Crystal record: HfIn5Pt4 (C2/m)

HfIn5Pt4 was derived from Sc3Pt2 (P-3m1) by replacing Sc by Hf, then replacing 83.3% of the Hf by In in an ordered pattern.

We optimised the atoms and lattice with plane-wave PBEsol, keeping the symmetry. For comparison we relaxed it with the hybrid HSE06, the machine-learned potential MACE-MPA-0 and r2SCAN.

Computing times, on virtual CPUs of a shared AMD EPYC server
Method | k-points | One run
PBEsol | 8×8×8 | 77 s on 2 CPUs
r2SCAN | 8×8×8 | 73 s on 2 CPUs
HSE06 | 8×8×8 | 3.3 min on 16 CPUs
HSEsol | 8×8×8 | 3.6 min on 16 CPUs
MACE-MPA-0 | n/a | under 1 s on 1 CPU
One run is the wall time to compute the 10-atom cell from scratch, at fixed geometry with those k-points, plus any analysis of its bands, orbitals and charges, which differs between methods.

HSE06 tends to make a metal's bands too wide and its moments too large, so a GGA is often nearer to measurement. The density of states is a broadened average over interpolated bands, and can be 20% or more from the value at the Fermi level itself.

Property | PBEsol | HSE06 | MACE-MPA-0 | r2SCAN
Formation energy (eV/atom) | −0.571 | −0.745 | −0.581 | −0.681
Volume per atom (Å³) | 19.92 | 20.20 | 20.68 | 20.23
Bulk modulus (GPa) | 132 | n/a | 104 | 131
Density of states within 0.4 eV of E_F (states/eV per atom) | 0.27 | 0.21 | n/a | 0.25
Shear modulus (GPa) | 46 | n/a | 36 | 48
Debye temperature from elasticity (K) | 235 | n/a | 208 | 240

It has no band gap in PBEsol. It has none in HSE06 or HSEsol either.

At 0 K, PBEsol finds no imaginary vibration at the zone centre. Its PBEsol energy of mixing from Hf3Pt2 and In3Pt2 in the P-3m1 structure is −50 meV/atom.

The crystal is monoclinic (C2/m). Its primitive cell in POSCAR format:
HfIn5Pt4
1.0
4.5475 0 0
-2.2737 3.959 5.5124
-2.2737 -3.9778 5.5247
Hf In Pt
1 5 4
Direct
0 0 0
0.5 0.5 0.5
0.1756 0.5061 0.8451
0.6768 0.012 0.3416
0.8244 0.4939 0.1549
0.3232 0.988 0.6584
0.4213 0.7615 0.0811
0.9225 0.2505 0.5945
0.5787 0.2385 0.9189
0.0775 0.7495 0.4055